Computed properties of ZrAu2Hg (Fm-3m)

This crystal was derived from ZrCu2Cd (Fm-3m) by replacing Cd by Hg, then replacing Cu by Au.

How was it computed?
We optimised the atoms and lattice with plane-wave PBE in Quantum ESPRESSO, keeping the symmetry. For comparison we relaxed it with the machine-learned potential PET-OMat-S.

Computing times, on virtual CPUs of a shared server
Method | k-points | One run
PBE (Quantum ESPRESSO) | 11×11×11 | 2.2 min on 1 CPU
r2SCAN (GPAW) | 11×11×11 | not given
PET-OMat-S | n/a | under 1 s on 1 CPU
One run is the wall time to compute the 4-atom cell from scratch, at fixed geometry with those k-points, plus any analysis of its bands, orbitals and charges, which differs between methods.

A machine-learned potential finds that this structure, once disturbed, distorts and gains at least 10 meV per atom. The density of states is a broadened average over interpolated bands, and can be 20% or more from the value at the Fermi level itself. The Fermi velocity is from interpolated bands, which at times puts it 10 to 20% too low.

What does the calculation predict?
Formation energy (eV/atom): PBE gives −0.357, PET-OMat-S gives −0.349
Volume per atom (Å³): PBE gives 19.55, PET-OMat-S gives 19.60
Bulk modulus (GPa): PBE gives 126, PET-OMat-S gives 119
Density of states at E_F (states/eV per atom): PBE gives 0.41
Shear modulus (GPa): PBE gives 24, PET-OMat-S gives 23
Highest phonon at Γ (cm⁻¹): PBE gives 126, PET-OMat-S gives 123
Mean Fermi velocity (10⁵ m/s): PBE gives 6.9

It has no band gap in PBE. Local-orbital PW91 in the program SIESTA disagrees on the formation energy, giving −0.491 eV/atom.

What is known of its stability?
At 0 K, PBE finds no imaginary vibration at the zone centre, though PET-OMat-S finds it unstable, with imaginary vibration in a supercell of 32 atoms (down to 27i cm⁻¹).

Where are the atoms?
Cubic, Fm-3m (No. 225), with a = 6.788 Å
Au 8c (1/4, 1/4, 1/4)
Zr 4b (0, 0, 1/2)
Hg 4a (0, 0, 0)